Crystal record: Sc4Ag2MgAl (R-3m)

Sc4Ag2MgAl was modelled from Sc4Ag2InAl (R-3m) by replacing In by Mg.

Method
r2SCAN: meta-GGA DFT (VASP), gave the structure
HSE06: hybrid DFT (VASP), at the r2SCAN geometry
PBEsol: plane-wave DFT (VASP), relaxed for itself
PET-OMat-S: machine-learned potential, relaxed for itself

Computing times, on virtual CPUs of a shared Intel Xeon server
Method | k-points | One run
r2SCAN (VASP) | 8×8×8 | 4.6 min on 4 CPUs
PBEsol (VASP) | 8×8×8 | 4.4 min on 1 CPU
HSE06 (VASP) | 6×6×6 | 19 min on 16 CPUs
PET-OMat-S | n/a | under 1 s on 1 CPU
One run is the wall time to compute the 8-atom cell from scratch, at fixed geometry with those k-points, plus any analysis of its bands, orbitals and charges, which differs between methods. HSE06 (VASP) takes its exact exchange from every second k-point along each axis.

HSE06 tends to make a metal's bands too wide and its moments too large, so a GGA is often nearer to measurement. The density of states is a broadened average over interpolated bands, and can be 20% or more from the value at the Fermi level itself.

Structure
The crystal is trigonal (R-3m). Its primitive cell in extended XYZ format, in Å:
8
Lattice="-2.4428 4.231 0 2.4428 4.231 0 2.4428 -1.4103 -8.0117" pbc="T T T"
Al 2.443 1.41 -4.006
Sc 0 2.821 -4.907
Sc 2.443 4.231 -3.104
Sc 2.443 1.41 -6.906
Sc 0 5.641 -1.106
Ag 0 2.821 -1.862
Ag 2.443 4.231 -6.149
Mg 0 0 0

Stability
At 0 K, PET-OMat-S finds no imaginary vibration in a supercell of 64 atoms.

Properties
Property | Method and value
Formation energy (eV/atom) | r2SCAN gives −0.259, PBEsol gives −0.248, PET-OMat-S gives −0.244
Volume per atom (Å³) | r2SCAN gives 20.70, PBEsol gives 20.09, PET-OMat-S gives 20.89
Bulk modulus (GPa) | PET-OMat-S gives 68
Density of states at E_F (states/eV per atom) | r2SCAN gives 0.83, HSE06 gives 0.47, PBEsol gives 1.06

It has no band gap in r2SCAN, and the states at the Fermi level are mainly Sc d. It has none in HSE06 either.